Relaxed structures: SiBi4Se7

In SiBi4Se7, one Bi atom in 12 (site 1 of 2) was replaced by Ge or Te. All runs used one cell of 36 atoms, in which the atoms and the lattice relaxed.

SiBi4Se7 (P-3m1), relaxed in r2SCAN+rVV10:
{"group": "P-3m1", "cell": {"a": 4.093, "c": 22.691}, "sites": [["Bi", "2d", "1/3", "2/3", 0.5861], ["Bi", "2d", "1/3", "2/3", 0.8474], ["Se", "1b", 0, 0, 0.5], ["Se", "2c", 0, 0, 0.2224], ["Se", "2d", "1/3", "2/3", 0.0647], ["Se", "2d", "1/3", "2/3", 0.3441], ["Si", "1a", 0, 0, 0]]}

SiBi4Se7 (P-3m1), relaxed in rVV10:
{"group": "P-3m1", "cell": {"a": 4.183, "c": 22.552}, "sites": [["Bi", "2d", "1/3", "2/3", 0.1564], ["Bi", "2d", "1/3", "2/3", 0.4123], ["Se", "1b", 0, 0, 0.5], ["Se", "2c", 0, 0, 0.2279], ["Se", "2d", "1/3", "2/3", 0.6593], ["Se", "2d", "1/3", "2/3", 0.9333], ["Si", "1a", 0, 0, 0]]}

Ge substituting for Bi (site 1 of 2) in SiBi4Se7 (P-3m1), 1 in 12, spin-polarized, relaxed in r2SCAN+rVV10:
{"group": "P31m", "cell": {"a": 7.061, "c": 22.749}, "sites": [["Bi", "1a", 0, 0, 0.4121], ["Bi", "2b", "1/3", "2/3", 0.1543], ["Bi", "2b", "1/3", "2/3", 0.4133], ["Bi", "3c", 0, 0.322, 0.8477], ["Bi", "3c", 0, 0.3332, 0.5852], ["Ge", "1a", 0, 0, 0.1582], ["Se", "1a", 0, 0, 0.6548], ["Se", "1a", 0, 0, 0.9287], ["Se", "2b", "1/3", "2/3", 0.6554], ["Se", "2b", "1/3", "2/3", 0.9406], ["Se", "3c", 0, 0.3355, 0.343], ["Se", "3c", 0, 0.3488, 0.0645], ["Se", "3c", 0, 0.6677, 0.4992], ["Se", "3c", 0, 0.6717, 0.7772], ["Se", "3c", 0, 0.6948, 0.219], ["Si", "3c", 0, 0.6391, 0.0039]]}

Ge substituting for Bi (site 1 of 2) in SiBi4Se7 (P-3m1), 1 in 12, spin-polarized, relaxed in rVV10:
{"group": "P31m", "cell": {"a": 7.219, "c": 22.564}, "sites": [["Bi", "1a", 0, 0, 0.4102], ["Bi", "2b", "1/3", "2/3", 0.158], ["Bi", "2b", "1/3", "2/3", 0.4112], ["Bi", "3c", 0, 0.3222, 0.8438], ["Bi", "3c", 0, 0.3331, 0.587], ["Ge", "1a", 0, 0, 0.1632], ["Se", "1a", 0, 0, 0.6586], ["Se", "1a", 0, 0, 0.9267], ["Se", "2b", "1/3", "2/3", 0.6591], ["Se", "2b", "1/3", "2/3", 0.9375], ["Se", "3c", 0, 0.3354, 0.3392], ["Se", "3c", 0, 0.3469, 0.0668], ["Se", "3c", 0, 0.6675, 0.4991], ["Se", "3c", 0, 0.6698, 0.7715], ["Se", "3c", 0, 0.691, 0.2254], ["Si", "3c", 0, 0.6366, 0.0038]]}

Te substituting for Bi (site 1 of 2) in SiBi4Se7 (P-3m1), 1 in 12, relaxed in r2SCAN+rVV10:
{"group": "P31m", "cell": {"a": 7.154, "c": 22.587}, "sites": [["Bi", "1a", 0, 0, 0.4139], ["Bi", "2b", "1/3", "2/3", 0.1463], ["Bi", "2b", "1/3", "2/3", 0.4141], ["Bi", "3c", 0, 0.3174, 0.8454], ["Bi", "3c", 0, 0.3332, 0.5847], ["Se", "1a", 0, 0, 0.653], ["Se", "1a", 0, 0, 0.928], ["Se", "2b", "1/3", "2/3", 0.6537], ["Se", "2b", "1/3", "2/3", 0.9392], ["Se", "3c", 0, 0.3347, 0.3449], ["Se", "3c", 0, 0.3431, 0.067], ["Se", "3c", 0, 0.6673, 0.2239], ["Se", "3c", 0, 0.6675, 0.499], ["Se", "3c", 0, 0.6715, 0.7764], ["Si", "3c", 0, 0.6283, 0.0001], ["Te", "1a", 0, 0, 0.1738]]}

Te substituting for Bi (site 1 of 2) in SiBi4Se7 (P-3m1), 1 in 12, relaxed in rVV10:
{"group": "P31m", "cell": {"a": 7.299, "c": 22.381}, "sites": [["Bi", "1a", 0, 0, 0.411], ["Bi", "2b", "1/3", "2/3", 0.153], ["Bi", "2b", "1/3", "2/3", 0.4118], ["Bi", "3c", 0, 0.3207, 0.8429], ["Bi", "3c", 0, 0.333, 0.5866], ["Se", "1a", 0, 0, 0.6571], ["Se", "1a", 0, 0, 0.9288], ["Se", "2b", "1/3", "2/3", 0.6575], ["Se", "2b", "1/3", "2/3", 0.9372], ["Se", "3c", 0, 0.3368, 0.3401], ["Se", "3c", 0, 0.3424, 0.0698], ["Se", "3c", 0, 0.6685, 0.4985], ["Se", "3c", 0, 0.6693, 0.772], ["Se", "3c", 0, 0.6739, 0.2284], ["Si", "3c", 0, 0.6352, 0.0006], ["Te", "1a", 0, 0, 0.1671]]}
